Crystal record: ZrTaCo3Ni (R3m)

This crystal was derived from ZrTaCo4 (F-43m) by replacing 25% of the Co by Ni in an ordered pattern.

How was it computed?
The geometry is from PBEsol (VASP, 450 eV cutoff) under symmetry constraints. Values from the machine-learned potential PET-OMat-S, r2SCAN (VASP) and BEEF-vdW (VASP) follow a separate relaxation.

Computing times, on virtual CPUs of a shared Intel Xeon server
Method | k-points | One run
PBEsol (VASP) | 10×10×10 | 4.2 min on 2 CPUs
BEEF-vdW (VASP) | 10×10×10 | 5.3 min on 2 CPUs
r2SCAN (VASP) | 10×10×10 | 3 min on 16 CPUs
RPA@PBEsol (VASP) | n/a | 60 min on 16 CPUs
PET-OMat-S | n/a | under 1 s on 1 CPU
One run is the wall time to compute the 6-atom cell from scratch, at fixed geometry with those k-points, plus any analysis of its bands, orbitals and charges, which differs between methods. The RPA's time for a cell covers about twenty starts of its program, on the primitive cell and several k-meshes, which count as one run.

BEEF-vdW is a GGA with nonlocal correlation for dispersion forces, fitted with surface chemistry in mind. The density of states is a broadened average over interpolated bands, and can be 20% or more from the value at the Fermi level itself. The spins were started parallel, and another order may lie lower. A review of the runs doubts the density of states, as the average over energy may be far from the value at the Fermi level itself, and can even change the other way.

What does the calculation predict?
Property | PBEsol | PET-OMat-S | r2SCAN | BEEF-vdW
Formation energy (eV/atom) | −0.288 | −0.267 | n/a | −0.221
Spin moment per atom (μB) | 0.05 | n/a | 0.58 | 0.13
Volume per atom (Å³) | 12.71 | 13.20 | n/a | 13.35
Bulk modulus (GPa) | n/a | 189 | n/a | n/a
Density of states within 0.4 eV of E_F (states/eV per atom) | 1.29 | n/a | 1.08 | 1.37

It has no band gap in PBEsol. In Quantum ESPRESSO, PBEsol gives a spin moment per atom of 0.11 μB.

What is known of its stability?
At 0 K, PET-OMat-S finds no imaginary vibration in a supercell of 48 atoms. Its PBEsol energy of mixing from ZrTaCo4 and ZrTaNi4 in the F-43m structure is +3 meV/atom. The RPA's numerical error is about 5 meV per atom in a crystal with a clear gap and 15 in one without (40 in a magnetic metal), or at times three times that, so it doesn't resolve smaller differences. Its formation energies count from magnetic elements whose own energies can be 0.1 to 0.2 eV per atom off. In RPA@PBEsol (VASP), at the PBEsol geometry and so with some strain energy, this crystal's formation energy from the elements is −0.213 eV/atom.

Where are the atoms?
{"space_group": "R3m (No. 160, hexagonal axes)", "abc_angstrom": [4.773, 4.773, 11.599], "angles": [90, 90, 120], "sites": [["Ni", "3a", 0, 0, 0.3748], ["Co", "9b", 0.1671, 0.3341, 0.2078], ["Zr", "3a", 0, 0, 0.0001], ["Ta", "3a", 0, 0, 0.7517]]}